Relaxed structures: Cu3ZnTe4

In Cu3ZnTe4, every Zn atom was replaced by Ca, Ni or Hg. Each began in the structure of Cu3ZnTe4, and the atoms and the lattice relaxed within its symmetry.

Cu3ZnTe4 (P-43m), relaxed in PBEsol (VASP):
{"group": "P-43m", "cell": {"a": 5.655}, "sites": [["Cu", "3c", 0, 0.5, 0.5], ["Te", "4e", 0.2221, 0.2221, 0.2221], ["Zn", "1b", 0.5, 0.5, 0.5]]}

Cu3ZnTe4 (P-43m), relaxed in LDA (our DFT code):
{"group": "P-43m", "cell": {"a": 5.591}, "sites": [["Cu", "3c", 0, 0.5, 0.5], ["Te", "4e", 0.2222, 0.2222, 0.2222], ["Zn", "1b", 0.5, 0.5, 0.5]]}

Cu3ZnTe4 (P-43m), relaxed in r2SCAN+rVV10 (our DFT code):
{"group": "P-43m", "cell": {"a": 5.717}, "sites": [["Cu", "3c", 0, 0.5, 0.5], ["Te", "4e", 0.227, 0.227, 0.227], ["Zn", "1b", 0.5, 0.5, 0.5]]}

Cu3ZnTe4 (P-43m), relaxed in HSE06 (our DFT code):
{"group": "P-43m", "cell": {"a": 5.769}, "sites": [["Cu", "3c", 0, 0.5, 0.5], ["Te", "4e", 0.228, 0.228, 0.228], ["Zn", "1b", 0.5, 0.5, 0.5]]}

Cu3CaTe4 (P-43m), relaxed in PBEsol (VASP):
{"group": "P-43m", "cell": {"a": 5.82}, "sites": [["Ca", "1b", 0.5, 0.5, 0.5], ["Cu", "3c", 0, 0.5, 0.5], ["Te", "4e", 0.2127, 0.2127, 0.2127]]}

Cu3CaTe4 (P-43m), relaxed in LDA (our DFT code):
{"group": "P-43m", "cell": {"a": 5.748}, "sites": [["Ca", "1b", 0.5, 0.5, 0.5], ["Cu", "3c", 0, 0.5, 0.5], ["Te", "4e", 0.2128, 0.2128, 0.2128]]}

Cu3CaTe4 (P-43m), relaxed in r2SCAN+rVV10 (our DFT code):
{"group": "P-43m", "cell": {"a": 5.887}, "sites": [["Ca", "1b", 0.5, 0.5, 0.5], ["Cu", "3c", 0, 0.5, 0.5], ["Te", "4e", 0.2163, 0.2163, 0.2163]]}

Cu3CaTe4 (P-43m), relaxed in HSE06 (our DFT code):
{"group": "P-43m", "cell": {"a": 5.928}, "sites": [["Ca", "1b", 0.5, 0.5, 0.5], ["Cu", "3c", 0, 0.5, 0.5], ["Te", "4e", 0.2155, 0.2155, 0.2155]]}

Cu3NiTe4 (P-43m), relaxed in LDA (our DFT code):
{"group": "P-43m", "cell": {"a": 5.566}, "sites": [["Cu", "3c", 0, 0.5, 0.5], ["Ni", "1b", 0.5, 0.5, 0.5], ["Te", "4e", 0.2328, 0.2328, 0.2328]]}

Cu3NiTe4 (P-43m), relaxed in r2SCAN+rVV10 (our DFT code):
{"group": "P-43m", "cell": {"a": 5.697}, "sites": [["Cu", "3c", 0, 0.5, 0.5], ["Ni", "1b", 0.5, 0.5, 0.5], ["Te", "4e", 0.2382, 0.2382, 0.2382]]}

Cu3NiTe4 (P-43m), relaxed in HSE06 (our DFT code):
{"group": "P-43m", "cell": {"a": 5.804}, "sites": [["Cu", "3c", 0, 0.5, 0.5], ["Ni", "1b", 0.5, 0.5, 0.5], ["Te", "4e", 0.2463, 0.2463, 0.2463]]}

Cu3HgTe4 (P-43m), relaxed in PBEsol (VASP):
{"group": "P-43m", "cell": {"a": 5.705}, "sites": [["Cu", "3c", 0, 0.5, 0.5], ["Hg", "1b", 0.5, 0.5, 0.5], ["Te", "4e", 0.2125, 0.2125, 0.2125]]}

Cu3HgTe4 (P-43m), relaxed in LDA (our DFT code):
{"group": "P-43m", "cell": {"a": 5.642}, "sites": [["Cu", "3c", 0, 0.5, 0.5], ["Hg", "1b", 0.5, 0.5, 0.5], ["Te", "4e", 0.2126, 0.2126, 0.2126]]}

Cu3HgTe4 (P-43m), relaxed in r2SCAN+rVV10 (our DFT code):
{"group": "P-43m", "cell": {"a": 5.756}, "sites": [["Cu", "3c", 0, 0.5, 0.5], ["Hg", "1b", 0.5, 0.5, 0.5], ["Te", "4e", 0.216, 0.216, 0.216]]}

Cu3HgTe4 (P-43m), relaxed in HSE06 (our DFT code):
{"group": "P-43m", "cell": {"a": 5.807}, "sites": [["Cu", "3c", 0, 0.5, 0.5], ["Hg", "1b", 0.5, 0.5, 0.5], ["Te", "4e", 0.218, 0.218, 0.218]]}

Cu3NiTe4 (P-43m), held on the lattice of Cu3ZnTe4, relaxed in r2SCAN (our DFT code):
{"group": "P-43m", "cell": {"a": 5.773}, "sites": [["Cu", "3c", 0, 0.5, 0.5], ["Ni", "1b", 0.5, 0.5, 0.5], ["Te", "4e", 0.243, 0.243, 0.243]]}

Cu3NiTe4 (P-43m), held on the lattice of Cu3ZnTe4, relaxed in PBEsol (VASP):
{"group": "P-43m", "cell": {"a": 5.655}, "sites": [["Cu", "3c", 0, 0.5, 0.5], ["Ni", "1b", 0.5, 0.5, 0.5], ["Te", "4e", 0.2348, 0.2348, 0.2348]]}

Cu3NiTe4 (P-43m), held on the lattice of Cu3ZnTe4, relaxed in LDA (our DFT code):
{"group": "P-43m", "cell": {"a": 5.591}, "sites": [["Cu", "3c", 0, 0.5, 0.5], ["Ni", "1b", 0.5, 0.5, 0.5], ["Te", "4e", 0.2345, 0.2345, 0.2345]]}

Cu3NiTe4 (P-43m), held on the lattice of Cu3ZnTe4, relaxed in r2SCAN+rVV10 (our DFT code):
{"group": "P-43m", "cell": {"a": 5.717}, "sites": [["Cu", "3c", 0, 0.5, 0.5], ["Ni", "1b", 0.5, 0.5, 0.5], ["Te", "4e", 0.2394, 0.2394, 0.2394]]}

Cu3NiTe4 (P-43m), held on the lattice of Cu3ZnTe4, relaxed in HSE06 (our DFT code):
{"group": "P-43m", "cell": {"a": 5.769}, "sites": [["Cu", "3c", 0, 0.5, 0.5], ["Ni", "1b", 0.5, 0.5, 0.5], ["Te", "4e", 0.2437, 0.2437, 0.2437]]}
